Crystal record: HfTi3MoN5 (R3m)

HfTi3MoN5 was modelled from HfTi3NbN5 (R3m; itself made from TiN by substitution) by replacing Nb by Mo.

Quantum ESPRESSO relaxed the cell in PBE, with GBRV 1.5 ultrasoft PBE pseudopotentials, cutoffs of 50 Ry for the orbitals and 400 Ry for the density, and Gaussian smearing of 0.1 eV. A copy was also relaxed with the machine-learned potential SevenNet-l3i5.

Computing times, on virtual CPUs of a shared server
Method | k-points | One run
PBE (Quantum ESPRESSO) | 12×12×12 | 6.2 min on 16 CPUs
r2SCAN (VASP) | 12×12×12 | not given
SevenNet-l3i5 | n/a | 1 s on 1 CPU
One run is the wall time to compute the 10-atom cell from scratch, at fixed geometry with those k-points, plus any analysis of its bands, orbitals and charges, which differs between methods.

A machine-learned potential finds that this structure, once disturbed, distorts and gains at least 12 meV per atom. The density of states is a broadened average over interpolated bands, and can be 20% or more from the value at the Fermi level itself.

Trigonal, R3m (No. 160, hexagonal axes), with a = 3.059 Å, c = 37.511 Å
N 3a (0, 0, 0.3025), 3a (0, 0, 0.8973), 3a (0, 0, 0.4986), 3a (0, 0, 0.1016), 3a (0, 0, 0.6996)
Ti 3a (0, 0, 0.0019), 3a (0, 0, 0.1976), 3a (0, 0, 0.8005)
Mo 3a (0, 0, 0.4006)
Hf 3a (0, 0, 0.5998)

Method | Formation energy (eV/atom) | Volume per atom (Å³) | Density of states at E_F (states/eV per atom)
PBE | −1.397 | 10.13 | 0.47
SevenNet-l3i5 | −1.425 | 10.24 | n/a

It has no band gap in PBE, and the states at the Fermi level are mainly Ti d and Mo d.

At 0 K, SevenNet-l3i5 finds it unstable, with imaginary vibration at the zone centre (down to 131i cm⁻¹).